Relaxed structures: Ga3AlN3P

Shear strain was applied to Ga3AlN3P between [11-20] and [1-100]. The strain is the decrease of the right angle between them, in hundredths of a radian. Indices refer to the conventional cell of the ordered crystal (P3m1). Only the atoms relaxed in the strained cells.

Ga3AlN3P (P3m1), relaxed in PBEsol (VASP):
{"group": "P3m1", "cell": {"a": 3.308, "c": 21.955}, "sites": [["Al", "1a", 0, 0, 0.3928], ["Al", "1c", "2/3", "1/3", 0.5032], ["Ga", "1a", 0, 0, 0.1225], ["Ga", "1a", 0, 0, 0.6165], ["Ga", "1a", 0, 0, 0.8483], ["Ga", "1c", "2/3", "1/3", 0.007], ["Ga", "1c", "2/3", "1/3", 0.2801], ["Ga", "1c", "2/3", "1/3", 0.7322], ["N", "1a", 0, 0, 0.479], ["N", "1a", 0, 0, 0.706], ["N", "1c", "2/3", "1/3", 0.0958], ["N", "1c", "2/3", "1/3", 0.3695], ["N", "1c", "2/3", "1/3", 0.5896], ["N", "1c", "2/3", "1/3", 0.8219], ["P", "1a", 0, 0, 0.2298], ["P", "1a", 0, 0, 0.9558]]}

Ga3AlN3P (P3m1), +1.5% shear strain between [11-20] and [1-100], relaxed in PBEsol (VASP):
16
Lattice="1.6755 2.8772 0 1.6325 -2.8523 0 0 0 -21.9555" pbc="T T T"
P 0.012 0 -20.986
Ga 3.304 0.025 -18.625
N 1.649 0.968 -18.045
Ga 1.658 0.967 -16.077
N 0.006 0 -15.5
Ga 0.001 0 -13.536
N 1.654 0.968 -12.946
Al 1.662 0.967 -11.048
N 0.009 0 -10.517
Al 0.004 0 -8.625
N 1.658 0.967 -8.112
Ga 1.658 0.966 -6.151
P 0.014 -0.001 -5.043
Ga 3.307 0.025 -2.689
N 1.653 0.968 -2.102
Ga 1.655 0.968 -0.153

Ga3AlN3P (P3m1), +3% shear strain between [11-20] and [1-100], relaxed in PBEsol (VASP):
16
Lattice="1.6969 2.8896 0 1.611 -2.8399 0 0 0 -21.9555" pbc="T T T"
P 0.024 -0.001 -20.985
Ga 3.299 0.05 -18.626
N 1.645 0.981 -18.046
Ga 1.662 0.98 -16.078
N 0.012 0 -15.501
Ga 0.001 0 -13.538
N 1.653 0.98 -12.947
Al 1.67 0.98 -11.049
N 0.017 -0.001 -10.517
Al 0.008 0 -8.626
N 1.662 0.98 -8.112
Ga 1.661 0.978 -6.151
P 0.028 -0.001 -5.042
Ga 0.001 0 -2.686
N 1.654 0.981 -2.101
Ga 1.657 0.981 -0.151

Ga3AlN3P (P3m1), +4.5% shear strain between [11-20] and [1-100], relaxed in PBEsol (VASP):
16
Lattice="1.7184 2.902 0 1.5895 -2.8275 0 0 0 -21.9555" pbc="T T T"
P 0.036 -0.003 -20.986
Ga 3.294 0.076 -18.627
N 1.639 0.995 -18.046
Ga 1.666 0.993 -16.079
N 0.017 0 -15.501
Ga 0.002 0.001 -13.538
N 1.652 0.994 -12.947
Al 1.679 0.993 -11.049
N 0.026 -0.001 -10.517
Al 0.013 -0.001 -8.626
N 1.666 0.993 -8.111
Ga 1.665 0.99 -6.151
P 0.041 -0.002 -5.042
Ga 0.001 -0.001 -2.685
N 1.654 0.993 -2.1
Ga 1.659 0.992 -0.15
